Orthorhombic Ba2SrTi3O9 from first principles

The starting structure is that of BaTiO3 (P4mm), with 1/3 of the Ba replaced by Sr in one ordered arrangement.

Structure relaxed by PBE in our DFT code. Also run on that structure: the hybrid PBE0 (VASP). Relaxed separately: the machine-learned potential MACE-MPA-0.

Computing times, on virtual CPUs of a shared Intel Xeon (Granite Rapids) server
Method | k-points | One run
PBE (our DFT code) | 6×2×6 | 39 s on 1 CPU
r2SCAN (our DFT code) | 6×2×6 | 94 s on 1 CPU
PBE0 (VASP) | 3×1×3 | not given
MACE-MPA-0 | n/a | under 1 s on 1 CPU
One run is the wall time to compute the 15-atom cell from scratch, at fixed geometry with those k-points, plus any analysis of its bands, orbitals and charges, which differs between methods.

The PBE0 k-mesh misses a band edge, which was reached by a step of 0.41 eV along the PBE bands.

Property | PBE | PBE0 | MACE-MPA-0
Band gap (eV) | 1.87 | 4.04 | n/a
Formation energy (eV/atom) | −3.113 | n/a | −3.250
Volume per atom (Å³) | 13.00 | n/a | 13.05
Harmonic-mean electron mass (m_e) | 0.648 | n/a | n/a

In PBE the gap is indirect; the valence edge is mainly O p; the conduction edge is mainly Ti d.

The measured smallest direct gap is 3.58 eV (Wang et al., 2022; on samples of about this composition whose sites are disordered; on deposited layers), while PBE gives 2.42 eV.

At 0 K, PBE finds it unstable, with imaginary vibration at the zone centre (down to 105i cm⁻¹).

The crystal is orthorhombic (Pmm2). Its primitive cell in fractional coordinates:
a, b, c = 3.964, 11.892, 4.135 Å; α, β, γ = 90°, 90°, 90°
O 0.5 0.8384 0.9425
O 0 0 0.9548
O 0 0.8409 0.455
O 0.5 0.1616 0.9425
O 0 0.3315 0.9368
O 0 0.1591 0.455
O 0.5 0.5 0.9401
O 0 0.6685 0.9368
O 0 0.5 0.4546
Ti 0 0.8375 0.8952
Ti 0 0.1625 0.8952
Ti 0 0.5 0.8956
Sr 0.5 0 0.3908
Ba 0.5 0.3311 0.4125
Ba 0.5 0.6689 0.4125